Crystal record: Ag4PdNiSn2 (P-4m2)

Ag4PdNiSn2 was derived from Ag4CuNiSn2 (Pm; itself made from Ag3Sn by substitution) by replacing Cu by Pd.

Structure relaxed by PBEsol in the program VASP. Relaxed separately: the machine-learned potential PET-OMat-S.

Computing times, on virtual CPUs of a shared server
Method | k-points | One run
PBEsol (VASP) | 9×9×5 | 3.7 min on 1 CPU
TPSS (VASP) | 9×9×5 | 3.5 min on 4 CPUs
PET-OMat-S | n/a | under 1 s on 1 CPU
One run is the wall time to compute the 8-atom cell from scratch, at fixed geometry with those k-points, plus any analysis of its bands, orbitals and charges, which differs between methods.

The density of states is a broadened average over interpolated bands, and can be 20% or more from the value at the Fermi level itself. In a related crystal, the density of states at E_F still moved on a denser k-mesh. The properties listed below are for a state with no moment on Ni.

Property | Method and value
Formation energy (eV/atom) | PBEsol gives −0.123, PET-OMat-S gives −0.096
Volume per atom (Å³) | PBEsol gives 16.77, PET-OMat-S gives 17.81
Bulk modulus (GPa) | PET-OMat-S gives 89
Density of states at E_F (states/eV per atom) | PBEsol gives 0.43

It has no band gap in PBEsol.

At 0 K, PET-OMat-S finds a vibration that is very soft or unstable.

data_Ag4PdNiSn2
_symmetry_space_group_name_H-M 'P-4m2'
_symmetry_Int_Tables_number 115
_cell_length_a 4.179
_cell_length_b 4.179
_cell_length_c 7.681
_cell_angle_alpha 90
_cell_angle_beta 90
_cell_angle_gamma 90
loop_
_atom_site_label
_atom_site_fract_x
_atom_site_fract_y
_atom_site_fract_z
Ni1 0 0 0
Pd1 0.5 0.5 0
Ag1 0.5 0 0.2407
Ag2 0 0 0.5
Ag3 0.5 0.5 0.5
Sn1 0 0.5 0.2194